Relaxed structures: MgZn2WN4

In MgZn2WN4, every N atom was replaced by P or As. Each began in the structure of MgZn2WN4, and the atoms and the lattice relaxed within its symmetry.

MgZn2WN4 (I-42m), relaxed in SOGGA11 (VASP):
{"group": "I-42m", "cell": {"a": 4.726, "c": 8.942}, "sites": [["Mg", "2a", 0, 0, 0], ["N", "8i", 0.2313, 0.2313, 0.6199], ["W", "2b", 0, 0, 0.5], ["Zn", "4d", 0, 0.5, 0.25]]}

MgZn2WN4 (I-42m), relaxed in LDA (SIESTA):
{"group": "I-42m", "cell": {"a": 4.672, "c": 8.825}, "sites": [["Mg", "2a", 0, 0, 0], ["N", "8i", 0.231, 0.231, 0.6216], ["W", "2b", 0, 0, 0.5], ["Zn", "4d", 0, 0.5, 0.25]]}

MgZn2WP4 (I-42m), relaxed in PBEsol (our DFT code):
{"group": "I-42m", "cell": {"a": 5.602, "c": 10.712}, "sites": [["Mg", "2a", 0, 0, 0], ["P", "8i", 0.2297, 0.2297, 0.6296], ["W", "2b", 0, 0, 0.5], ["Zn", "4d", 0, 0.5, 0.25]]}

MgZn2WP4 (I-42m), relaxed in SOGGA11 (VASP):
{"group": "I-42m", "cell": {"a": 5.706, "c": 10.631}, "sites": [["Mg", "2a", 0, 0, 0], ["P", "8i", 0.2291, 0.2291, 0.628], ["W", "2b", 0, 0, 0.5], ["Zn", "4d", 0, 0.5, 0.25]]}

MgZn2WP4 (I-42m), relaxed in LDA (SIESTA):
{"group": "I-42m", "cell": {"a": 5.569, "c": 10.612}, "sites": [["Mg", "2a", 0, 0, 0], ["P", "8i", 0.2296, 0.2296, 0.6298], ["W", "2b", 0, 0, 0.5], ["Zn", "4d", 0, 0.5, 0.25]]}

MgZn2WAs4 (I-42m), relaxed in PBEsol (our DFT code):
{"group": "I-42m", "cell": {"a": 5.803, "c": 11.14}, "sites": [["As", "8i", 0.2312, 0.2312, 0.6289], ["Mg", "2a", 0, 0, 0], ["W", "2b", 0, 0, 0.5], ["Zn", "4d", 0, 0.5, 0.25]]}

MgZn2WAs4 (I-42m), relaxed in SOGGA11 (VASP):
{"group": "I-42m", "cell": {"a": 5.897, "c": 11.05}, "sites": [["As", "8i", 0.2311, 0.2311, 0.628], ["Mg", "2a", 0, 0, 0], ["W", "2b", 0, 0, 0.5], ["Zn", "4d", 0, 0.5, 0.25]]}

MgZn2WAs4 (I-42m), relaxed in LDA (SIESTA):
{"group": "I-42m", "cell": {"a": 5.769, "c": 11.001}, "sites": [["As", "8i", 0.2315, 0.2315, 0.6293], ["Mg", "2a", 0, 0, 0], ["W", "2b", 0, 0, 0.5], ["Zn", "4d", 0, 0.5, 0.25]]}
